Relaxed structures: CdHgSSe

In CdHgSSe, one S atom in 8 (site 1 of 4) was replaced by As, Br or Bi. All runs used one cell of 32 atoms, in which the atoms and the lattice relaxed.

CdHgSSe (Cm), relaxed in r2SCAN:
{"group": "Cm", "cell": {"a": 27.948, "b": 4.267, "c": 7.38, "beta": 94.95}, "sites": [["Cd", "2a", 0.1227, 0, 0.3824], ["Cd", "2a", 0.2511, 0, 0.7482], ["Cd", "2a", 0.2531, 0.5, 0.2524], ["Cd", "2a", 0.4942, 0.5, 0.9982], ["Hg", "2a", 0.001, 0.5, 0.4988], ["Hg", "2a", 0.123, 0.5, 0.8706], ["Hg", "2a", 0.3761, 0, 0.1352], ["Hg", "2a", 0.3788, 0.5, 0.6152], ["S", "2a", 0.0934, 0.5, 0.5293], ["S", "2a", 0.3447, 0.5, 0.2809], ["S", "2a", 0.4683, 0, 0.1578], ["S", "2a", 0.4708, 0.5, 0.6538], ["Se", "2a", 0.0896, 0, 0.0345], ["Se", "2a", 0.218, 0, 0.4041], ["Se", "2a", 0.2189, 0.5, 0.9072], ["Se", "2a", 0.346, 0, 0.7815]]}

As substituting for S (site 1 of 4) in CdHgSSe (Cm), 1 in 8, spin-polarized, relaxed in r2SCAN:
32
Lattice="-0.6194 4.2823 7.3148 0.6195 4.2841 -7.3158 -14.0657 -2.1417 -0.0657" pbc="T T T"
Cd -6.489 4.282 -5.505
S -3.944 4.276 -5.278
Cd -10.177 2.037 -4.579
Se -7.528 2.116 -4.405
Hg -13.605 4.278 -3.756
Hg 0.254 2.143 -3.603
As -11.084 4.284 -3.602
Hg -3.199 4.281 -2.809
S -0.666 4.301 -2.536
Cd -6.883 2.148 -1.857
Cd -6.861 6.419 -1.851
Se -4.251 2.137 -1.624
Se -4.227 6.431 -1.609
Hg -10.511 4.282 -1.107
Hg -10.566 0.003 -0.964
Se -7.897 -0.001 -0.715
Se -7.853 4.286 -0.669
Cd -0.169 0.013 -0.011
Cd -0.186 4.272 -0.014
Se -11.576 2.176 0.192
Se -11.566 6.392 0.191
Hg -3.582 2.114 0.96
Hg -3.525 6.449 0.971
S -1.034 2.138 1.13
S -0.972 6.429 1.161
Cd -6.993 4.286 1.836
S -4.478 4.288 2.034
Cd -10.788 2.244 2.735
Se -8.137 2.169 2.916
S -11.818 4.281 3.845
Hg -3.795 4.287 4.513
S -1.266 4.264 4.785

As substituting for S (site 1 of 4) in CdHgSSe (Cm), 1 in 8, spin-polarized, relaxed in PBEsol:
32
Lattice="-0.6167 4.2442 7.2469 0.6155 4.2518 -7.2514 -13.949 -2.122 -0.0607" pbc="T T T"
Cd -6.426 4.251 -5.454
S -3.906 4.245 -5.233
Cd -10.097 2.03 -4.532
Se -7.471 2.103 -4.37
Hg -13.529 4.249 -3.71
Hg 0.265 2.127 -3.587
As -11.012 4.253 -3.557
Hg -3.17 4.247 -2.79
S -0.659 4.262 -2.516
Cd -6.822 2.13 -1.843
Cd -6.798 6.37 -1.839
Se -4.215 2.123 -1.61
Se -4.188 6.379 -1.598
Hg -10.408 4.247 -1.075
Hg -10.472 0.005 -0.961
Se -7.83 0 -0.707
Se -7.786 4.253 -0.662
Cd -0.167 0.013 -0.01
Cd -0.182 4.235 -0.016
Se -11.48 2.157 0.19
Se -11.471 6.343 0.188
Hg -3.551 2.1 0.95
Hg -3.502 6.393 0.962
S -1.026 2.121 1.125
S -0.969 6.375 1.145
Cd -6.931 4.25 1.825
S -4.439 4.252 2.016
Cd -10.705 2.218 2.714
Se -8.076 2.15 2.886
S -11.722 4.246 3.809
Hg -3.766 4.252 4.471
S -1.257 4.233 4.739

Br substituting for S (site 1 of 4) in CdHgSSe (Cm), 1 in 8, relaxed in r2SCAN:
32
Lattice="-0.6426 4.3058 7.4154 0.6451 4.3129 -7.4193 -14.0668 -2.1587 -0.0188" pbc="T T T"
Cd -6.42 4.315 -5.543
S -3.883 4.314 -5.34
Cd -10.13 2.015 -4.69
Se -7.505 2.148 -4.45
Br -11.095 4.311 -3.479
Hg -3.191 4.279 -2.856
S -0.602 4.28 -2.561
Cd -6.845 2.137 -1.895
Se -4.216 2.155 -1.637
Se -4.172 6.453 -1.64
Hg -10.418 -0.014 -1.048
Se -7.798 -0.002 -0.685
Se -7.76 4.319 -0.692
Hg -10.365 4.302 -0.454
Cd -0.194 4.343 -0.019
Se -11.579 2.081 0.22
Se -11.579 6.526 0.219
Hg -3.623 2.145 0.959
Hg -3.623 6.465 0.978
S -1.001 2.159 1.098
S -1.008 6.47 1.135
Cd -7.009 4.305 1.871
S -4.489 4.304 2.09
Cd -10.774 2.292 2.727
Se -8.147 2.165 2.976
Hg -0.855 2.151 3.635
Hg -0.356 6.456 3.632
S -11.793 4.308 3.89
Hg -3.838 4.317 4.59
S -1.244 4.338 4.859
Cd -7.444 2.176 5.524
Cd -0.837 4.28 7.4

Br substituting for S (site 1 of 4) in CdHgSSe (Cm), 1 in 8, relaxed in PBEsol:
32
Lattice="-0.6407 4.2671 7.348 0.6433 4.2712 -7.3501 -13.9462 -2.1388 -0.0121" pbc="T T T"
Cd -6.36 4.272 -5.49
S -3.844 4.273 -5.289
Cd -10.04 1.989 -4.646
Se -7.437 2.127 -4.405
Br -11.009 4.269 -3.44
Hg -3.163 4.245 -2.83
S -0.6 4.237 -2.535
Cd -6.778 2.115 -1.872
Se -4.171 2.135 -1.616
Se -4.133 6.394 -1.618
Hg -10.334 -0.012 -1.025
Se -7.735 -0.004 -0.676
Se -7.697 4.276 -0.686
Hg -10.288 4.263 -0.49
Cd -0.199 4.302 -0.014
Se -11.486 2.062 0.219
Se -11.487 6.465 0.219
Hg -3.58 2.127 0.961
Hg -3.585 6.404 0.978
S -0.991 2.138 1.1
S -1.002 6.408 1.137
Cd -6.956 4.264 1.854
S -4.455 4.264 2.07
Cd -10.684 2.276 2.704
Se -8.079 2.143 2.952
Hg -0.809 2.134 3.617
Hg -0.346 6.399 3.611
S -11.699 4.268 3.868
Hg -3.808 4.277 4.542
S -1.24 4.302 4.817
Cd -7.382 2.155 5.478
Cd -0.84 4.241 7.336

Bi substituting for S (site 1 of 4) in CdHgSSe (Cm), 1 in 8, spin-polarized, relaxed in r2SCAN:
32
Lattice="-0.6219 4.2924 7.2999 0.6102 4.3546 -7.3375 -14.19 -2.1423 -0.0743" pbc="T T T"
Cd -6.548 4.357 -5.551
S -4.001 4.34 -5.308
Cd -10.15 1.878 -4.655
Se -7.538 2.144 -4.458
Bi -11.193 4.349 -3.689
Hg 0.247 6.49 -3.678
Hg 0.179 2.176 -3.624
Hg -3.297 4.32 -2.816
S -0.756 4.317 -2.531
Cd -6.978 2.178 -1.881
Cd -6.92 6.504 -1.897
Se -4.349 2.171 -1.641
Se -4.281 6.515 -1.647
Hg -10.624 0.043 -0.987
Hg -10.544 4.354 -0.946
Se -7.97 0.01 -0.738
Se -7.877 4.354 -0.692
Cd -0.186 0.019 0.014
Cd -0.233 4.301 -0.015
Se -11.715 2.199 0.154
Se -11.69 6.515 0.17
Hg -3.633 2.103 0.929
Hg -3.56 6.521 0.932
S -1.088 2.154 1.101
S -0.989 6.493 1.127
Cd -6.939 4.33 1.796
S -4.443 4.329 2.006
Cd -10.761 2.428 2.621
Se -8.135 2.222 2.869
S -11.963 4.299 3.826
Hg -3.864 4.331 4.515
S -1.326 4.322 4.803

Bi substituting for S (site 1 of 4) in CdHgSSe (Cm), 1 in 8, spin-polarized, relaxed in PBEsol:
32
Lattice="-0.6152 4.2657 7.2448 0.6103 4.3003 -7.2655 -14.0744 -2.1333 -0.0743" pbc="T T T"
Cd -6.482 4.3 -5.494
S -3.957 4.288 -5.255
Cd -10.071 1.866 -4.617
Se -7.476 2.108 -4.42
Hg 0.207 2.15 -3.599
Bi -11.116 4.298 -3.634
Hg 0.212 6.423 -3.632
Hg -3.262 4.271 -2.788
S -0.741 4.267 -2.503
Cd -6.922 2.15 -1.866
Cd -6.853 6.437 -1.867
Se -4.314 2.145 -1.623
Se -4.237 6.443 -1.618
Hg -10.536 0.018 -0.975
Hg -10.444 4.29 -0.907
Se -7.904 0.001 -0.73
Se -7.807 4.304 -0.673
Cd -0.187 0.018 0.008
Cd -0.222 4.263 -0.008
Se -11.614 2.156 0.17
Se -11.596 6.435 0.17
Hg -3.601 2.092 0.922
Hg -3.527 6.46 0.941
S -1.076 2.134 1.1
S -0.978 6.432 1.129
Cd -6.874 4.288 1.793
S -4.399 4.288 2
Cd -10.669 2.407 2.621
Se -8.066 2.198 2.848
S -11.862 4.268 3.807
Hg -3.832 4.298 4.487
S -1.314 4.294 4.763
